Relaxed structures: In2GaAsSb2

Films of In2GaAsSb2 with (010) faces were cut to different thicknesses. Each has the bulk's composition, and bare surfaces. Indices refer to the conventional cell of the ordered crystal (Imm2). The in-plane lattice was held at the bulk's, and all atoms relaxed.

In2GaAsSb2 (Imm2), relaxed in PBE+D3 (CP2K):
{"group": "Imm2", "cell": {"a": 4.459, "b": 13.424, "c": 6.297}, "sites": [["As", "2b", 0, 0.5, 0.7264], ["Ga", "2a", 0, 0, 0.0188], ["In", "4d", 0, 0.344, 0.9889], ["Sb", "4d", 0, 0.1595, 0.7635]]}

The (010) surface of In2GaAsSb2 (Imm2), 6.7 Å film, relaxed in PBE+D3 (CP2K):
6
Lattice="4.4583 0 0 0 6.296 0 0 0 17.3061" pbc="T T F"
Sb 2.229 4.57 6.189
In 0 6.162 6.917
As 0 1.92 8.653
Ga 2.229 3.373 8.653
In 0 6.162 10.389
Sb 2.229 4.57 11.118

The (010) surface of In2GaAsSb2 (Imm2), 13.5 Å film, relaxed in PBE+D3 (CP2K):
12
Lattice="4.4583 0 0 0 6.296 0 0 0 24.0514" pbc="T T F"
Sb 2.229 4.539 6.183
In 0 6.018 7.083
Ga 2.229 3.173 8.503
As 0 1.832 8.689
Sb 2.229 4.713 10.737
In 0 0.186 10.827
In 2.229 3.334 13.225
Sb 0 1.565 13.314
As 2.229 4.98 15.362
Ga 0 0.025 15.548
In 2.229 2.87 16.969
Sb 0 1.391 17.869
